Crystal record: MgCaAuAg (F-43m)

This crystal was built from SrCaAuAg (F-43m) by replacing Sr by Mg.

Our DFT code relaxed the cell in r2SCAN, with our DFT code's soft PAW datasets, plane waves to 500 eV, Gaussian smearing of 0.1 eV. A copy was also relaxed with the hybrid HSE06 (our DFT code).

Computing times, on virtual CPUs of a shared AMD EPYC server
Method | k-points | One run
r2SCAN (our DFT code) | 8×8×8 | 23 s on 1 CPU
r2SCAN+SOC (our DFT code) | 8×8×8 | 44 s on 1 CPU
MS0 (VASP) | 8×8×8 | not given
HISS (our DFT code) | 7×7×7 | 71 s on 2 CPUs
HSE06 (our DFT code) | 7×7×7 | 68 s on 2 CPUs
One run is the wall time to compute the 4-atom cell from scratch, at fixed geometry with those k-points, plus any analysis of its bands, orbitals and charges, which differs between methods.

The plasma energy is the unscreened one, from the bands' slopes on the Fermi surface, which was sampled on a fine grid of its own, and not on the k-mesh. It is not the plasmon's energy, which is shifted by transitions between bands. Among metals that have been measured, Drude fits to optical data mostly come within 10% of such values for simple and noble metals. They are up to about 40% lower for transition metals and their compounds, and lower still for strongly correlated ones. Spin-orbit coupling can matter with Au: in tests on metals with 5d elements, it lowered the plasma energy by 5% typically and 17% at most. The product ρλ of resistivity and mean free path follows from the Fermi surface alone, which was sampled on a fine grid of its own, and not on the k-mesh. It assumes one mean free path λ for all electrons, and gives neither ρ nor λ by itself. The smaller it is, the less resistivity a thin film's or wire's surfaces add. As a guide to real films it is rough: among metals that have been measured, fits to resistivity against thickness match it for some, and are larger for most, at times tenfold. Spin-orbit coupling can matter with Au: in tests on W and Pt, it raised ρλ by 10 to 25%. HSE06 tends to make a metal's bands too wide and its moments too large, so a GGA is often nearer to measurement.

The crystal is cubic (F-43m). Its primitive cell in fractional coordinates:
a, b, c = 4.92, 4.92, 4.92 Å; α, β, γ = 60°, 60°, 60°
Ca 0.5 0.5 0.5
Mg 0 0 0
Ag 0.75 0.75 0.75
Au 0.25 0.25 0.25

At 0 K, PBEsol in our DFT code finds an imaginary vibration in a supercell of 32 atoms, which may only come from too few k-points, though the hybrid HISS in our DFT code finds no imaginary vibration at the zone centre.

Formation energy (eV/atom): r2SCAN gives −0.467, HSE06 gives −0.426
Volume per atom (Å³): r2SCAN gives 21.05, HSE06 gives 21.63
Drude plasma energy (mean over directions), in eV: r2SCAN gives 6.58
Resistivity times mean free path, ρλ (mean over directions), in 10⁻¹⁶ Ω m²: r2SCAN gives 10.7

It has no band gap in r2SCAN. It has none in HISS or HSE06 either.